Mg3Y6AlIn2 (Immm)

This crystal was derived from MgY2Al (Fm-3m) by replacing 66.7% of the Al by In in an ordered pattern.

r2SCAN: meta-GGA DFT, gave the structure
HSEsol: hybrid DFT, relaxed for itself
PBEsol: plane-wave DFT, relaxed for itself
PET-OMat-S: machine-learned potential, relaxed for itself

Computing times, on virtual CPUs of a shared AMD EPYC server
Method | k-points | One run
r2SCAN | 7×7×7 | 2 min on 1 CPU
PBEsol | 7×7×7 | 78 s on 1 CPU
HSEsol | 7×7×7 | 47 s on 16 CPUs
PET-OMat-S | n/a | under 1 s on 1 CPU
One run is the wall time to compute the 12-atom cell from scratch, at fixed geometry with those k-points, plus any analysis of its bands, orbitals and charges, which differs between methods.

HSEsol tends to make a metal's bands too wide and its moments too large, so a GGA is often nearer to measurement. HSEsol is HSE06's screened hybrid on PBEsol in place of PBE. The density of states is a broadened average over interpolated bands, and can be 20% or more from the value at the Fermi level itself.

The crystal is orthorhombic (Immm). Its primitive cell in extended XYZ format, in Å:
12
Lattice="3.7308 3.7308 0 0 0 7.4802 3.7326 -7.4634 3.7401" pbc="T T T"
Mg 0 0 0
Mg 3.707 -3.707 7.48
Mg 3.756 -0.025 3.74
Al 0 0 3.74
In 3.735 -3.735 3.74
In 3.729 0.002 7.48
Y 1.865 1.865 1.929
Y 5.632 -1.901 9.32
Y 1.831 -1.831 5.58
Y 1.865 1.865 5.551
Y 5.632 -1.901 5.64
Y 1.831 -1.831 1.9

At 0 K, r2SCAN finds no imaginary vibration at the zone centre.

Formation energy (eV/atom): r2SCAN gives −0.405, PBEsol gives −0.362, PET-OMat-S gives −0.343
Volume per atom (Å³): r2SCAN gives 26.04, HSEsol gives 25.23, PBEsol gives 25.10, PET-OMat-S gives 26.04
Bulk modulus (GPa): PBEsol gives 57, PET-OMat-S gives 52
Density of states within 0.4 eV of E_F (states/eV per atom): r2SCAN gives 0.60, HSEsol gives 0.48, PBEsol gives 0.65
Shear modulus (GPa): PBEsol gives 33, PET-OMat-S gives 29
Debye temperature from elasticity (K): PBEsol gives 299, PET-OMat-S gives 283

It has no band gap in r2SCAN, and the states at the Fermi level are mainly Y d. It has none in HSEsol either.